Relaxed structures: WO3

In WO3, a fraction x of the W atoms was replaced by Mo. Every composition used one cell of 12 atoms with 3 of these sites, and the atoms and the lattice relaxed.

WO3 (P6/mmm), relaxed in LDA+U (VASP):
{"group": "P6/mmm", "cell": {"a": 7.379, "c": 3.793}, "sites": [["O", "3g", 0, 0.5, 0.5], ["O", "6l", 0.2147, 0.4295, 0], ["W", "3f", 0, 0.5, 0]]}

MoW2O9 (Cmmm), unstable to distortion according to a learned potential, relaxed in LDA+U (VASP):
{"group": "Cmmm", "cell": {"a": 7.373, "b": 12.729, "c": 3.785}, "sites": [["Mo", "2b", 0, 0.5, 0], ["O", "2c", 0, 0.5, 0.5], ["O", "4f", 0.25, 0.25, 0.5], ["O", "4i", 0, 0.214, 0], ["O", "8p", 0.1767, 0.393, 0], ["W", "4e", 0.25, 0.25, 0]]}

MoW2O9 (Cmmm), unstable to distortion according to a learned potential, relaxed in r2SCAN+rVV10 (our DFT code):
{"group": "Cmmm", "cell": {"a": 7.371, "b": 12.754, "c": 3.79}, "sites": [["Mo", "2b", 0, 0.5, 0], ["O", "2c", 0, 0.5, 0.5], ["O", "4f", 0.25, 0.25, 0.5], ["O", "4i", 0, 0.2138, 0], ["O", "8p", 0.1784, 0.3929, 0], ["W", "4e", 0.25, 0.25, 0]]}

Mo2WO9 (Cmmm), unstable to distortion according to a learned potential, relaxed in r2SCAN (our DFT code):
{"group": "Cmmm", "cell": {"a": 7.373, "b": 12.785, "c": 3.792}, "sites": [["Mo", "4e", 0.25, 0.25, 0], ["O", "2c", 0, 0.5, 0.5], ["O", "4f", 0.25, 0.25, 0.5], ["O", "4i", 0, 0.2151, 0], ["O", "8p", 0.1784, 0.3926, 0], ["W", "2b", 0, 0.5, 0]]}

Mo2WO9 (Cmmm), unstable to distortion according to a learned potential, relaxed in LDA+U (VASP):
{"group": "Cmmm", "cell": {"a": 7.331, "b": 12.739, "c": 3.775}, "sites": [["Mo", "4e", 0.25, 0.25, 0], ["O", "2c", 0, 0.5, 0.5], ["O", "4f", 0.25, 0.25, 0.5], ["O", "4i", 0, 0.2156, 0], ["O", "8p", 0.179, 0.3923, 0], ["W", "2b", 0, 0.5, 0]]}

Mo2WO9 (Cmmm), unstable to distortion according to a learned potential, relaxed in r2SCAN+rVV10 (our DFT code):
{"group": "Cmmm", "cell": {"a": 7.36, "b": 12.764, "c": 3.788}, "sites": [["Mo", "4e", 0.25, 0.25, 0], ["O", "2c", 0, 0.5, 0.5], ["O", "4f", 0.25, 0.25, 0.5], ["O", "4i", 0, 0.2148, 0], ["O", "8p", 0.1788, 0.3928, 0], ["W", "2b", 0, 0.5, 0]]}

MoO3 (P6/mmm), unstable to distortion according to a learned potential, relaxed in r2SCAN (our DFT code):
{"group": "P6/mmm", "cell": {"a": 7.375, "c": 3.79}, "sites": [["Mo", "3f", 0, 0.5, 0], ["O", "3g", 0, 0.5, 0.5], ["O", "6l", 0.2149, 0.4298, 0]]}

MoO3 (P6/mmm), unstable to distortion according to a learned potential, relaxed in LDA+U (VASP):
{"group": "P6/mmm", "cell": {"a": 7.325, "c": 3.765}, "sites": [["Mo", "3f", 0, 0.5, 0], ["O", "3g", 0, 0.5, 0.5], ["O", "6l", 0.2148, 0.4297, 0]]}

MoO3 (P6/mmm), unstable to distortion according to a learned potential, relaxed in r2SCAN+rVV10 (our DFT code):
{"group": "P6/mmm", "cell": {"a": 7.363, "c": 3.785}, "sites": [["Mo", "3f", 0, 0.5, 0], ["O", "3g", 0, 0.5, 0.5], ["O", "6l", 0.2147, 0.4293, 0]]}
